Relaxed structures: HfZrTi2N4

The Ti and Zr atoms of HfZrTi2N4 were arranged in different patterns on the sites that they share. All patterns used one cell of 16 atoms with 6 of these sites, and the atoms and the lattice relaxed.

HfZrTi2N4 (F222), relaxed in r2SCAN (VASP):
{"group": "F222", "cell": {"a": 6.251, "b": 6.26, "c": 8.805}, "sites": [["Hf", "4b", 0, 0, 0.5], ["N", "8g", 0, 0, 0.2493], ["N", "8h", 0.25, 0.25, 0.5054], ["Ti", "4a", 0, 0, 0], ["Ti", "4d", 0.25, 0.25, 0.75], ["Zr", "4c", 0.25, 0.25, 0.25]]}

HfZrTi2N4 (F222), relaxed in PBE (GPAW):
{"group": "F222", "cell": {"a": 6.272, "b": 6.281, "c": 8.829}, "sites": [["Hf", "4b", 0, 0, 0.5], ["N", "8g", 0, 0, 0.2478], ["N", "8h", 0.25, 0.25, 0.5049], ["Ti", "4a", 0, 0, 0], ["Ti", "4d", 0.25, 0.25, 0.75], ["Zr", "4c", 0.25, 0.25, 0.25]]}

HfZrTi2N4 (Fmmm), relaxed in r2SCAN (VASP):
{"group": "Fmmm", "cell": {"a": 6.254, "b": 6.264, "c": 8.819}, "sites": [["Hf", "4b", 0, 0, 0.5], ["N", "8e", 0.25, 0.25, 0], ["N", "8i", 0, 0, 0.2532], ["Ti", "8f", 0.25, 0.25, 0.25], ["Zr", "4a", 0, 0, 0]]}

HfZrTi2N4 (Fmmm), relaxed in PBE (GPAW):
{"group": "Fmmm", "cell": {"a": 6.274, "b": 6.283, "c": 8.848}, "sites": [["Hf", "4b", 0, 0, 0.5], ["N", "8e", 0.25, 0.25, 0], ["N", "8i", 0, 0, 0.2517], ["Ti", "8f", 0.25, 0.25, 0.25], ["Zr", "4a", 0, 0, 0]]}

HfZrTi2N4 (Cccm), relaxed in PBE (GPAW):
{"group": "Cccm", "cell": {"a": 6.261, "b": 8.834, "c": 6.264}, "sites": [["Hf", "4f", 0.25, 0.25, 0.5], ["N", "8h", 0, 0.2552, 0.25], ["N", "8l", 0.24, 0.4977, 0], ["Ti", "4b", 0, 0.5, 0.25], ["Ti", "4e", 0.25, 0.25, 0], ["Zr", "4a", 0, 0, 0.25]]}

HfZrTi2N4 (Cmme), relaxed in PBE (GPAW):
{"group": "Cmme", "cell": {"a": 6.269, "b": 8.857, "c": 6.256}, "sites": [["Hf", "4g", 0, 0.25, 0.2433], ["N", "4e", 0.25, 0.25, 0], ["N", "4f", 0.25, 0.25, 0.5], ["N", "8m", 0, 0.0022, 0.76], ["Ti", "4a", 0.25, 0, 0], ["Ti", "4g", 0, 0.25, 0.7585], ["Zr", "4b", 0.25, 0, 0.5]]}
